Relaxed structures: TaVO5

A uniaxial stress strained TaVO5 along [100]. Positive strain is tensile. Indices refer to the conventional cell of the ordered crystal (Cm). The atoms and the rest of the lattice relaxed, so that the only stress is the imposed one.

TaVO5 (Cm), +1.5% uniaxial strain along [100], relaxed in PBEsol (VASP):
{"group": "Cm", "cell": {"a": 12.58, "b": 3.715, "c": 3.878, "beta": 90.87}, "sites": [["O", "2a", 0.1399, 0, 0.5171], ["O", "2a", 0.1921, 0.5, 0.0083], ["O", "2a", 0.3193, 0, 0.0019], ["O", "2a", 0.3503, 0.5, 0.5091], ["O", "2a", 0.4924, 0.5, 0.0049], ["Ta", "2a", 0.1493, 0, 0.0344], ["V", "2a", 0.3567, 0.5, 0.9243]]}

TaVO5 (Cm), +3% uniaxial strain along [100], relaxed in PBEsol (VASP):
{"group": "Cm", "cell": {"a": 12.766, "b": 3.694, "c": 3.862, "beta": 90.92}, "sites": [["O", "2a", 0.1377, 0, 0.5145], ["O", "2a", 0.193, 0.5, 0.0083], ["O", "2a", 0.3183, 0, 0.0051], ["O", "2a", 0.3511, 0.5, 0.5117], ["O", "2a", 0.4926, 0.5, 0.0055], ["Ta", "2a", 0.1489, 0, 0.0255], ["V", "2a", 0.3584, 0.5, 0.9294]]}

TaVO5 (Cm), +4.5% uniaxial strain along [100], relaxed in PBEsol (VASP):
{"group": "Cm", "cell": {"a": 12.952, "b": 3.671, "c": 3.85, "beta": 90.94}, "sites": [["O", "2a", 0.1357, 0, 0.5123], ["O", "2a", 0.1936, 0.5, 0.0082], ["O", "2a", 0.3175, 0, 0.0075], ["O", "2a", 0.3521, 0.5, 0.5139], ["O", "2a", 0.4927, 0.5, 0.0058], ["Ta", "2a", 0.1482, 0, 0.019], ["V", "2a", 0.3601, 0.5, 0.9334]]}

TaVO5 (Cm), +4.5% uniaxial strain along [100], other dimensions held, relaxed in PBEsol (VASP):
{"group": "Cm", "cell": {"a": 12.952, "b": 3.737, "c": 3.898, "beta": 90.84}, "sites": [["O", "2a", 0.1385, 0, 0.5101], ["O", "2a", 0.1913, 0.5, 0.0059], ["O", "2a", 0.3166, 0, 0.0052], ["O", "2a", 0.3514, 0.5, 0.5182], ["O", "2a", 0.4922, 0.5, 0.0035], ["Ta", "2a", 0.1501, 0, 0.0251], ["V", "2a", 0.3597, 0.5, 0.932]]}
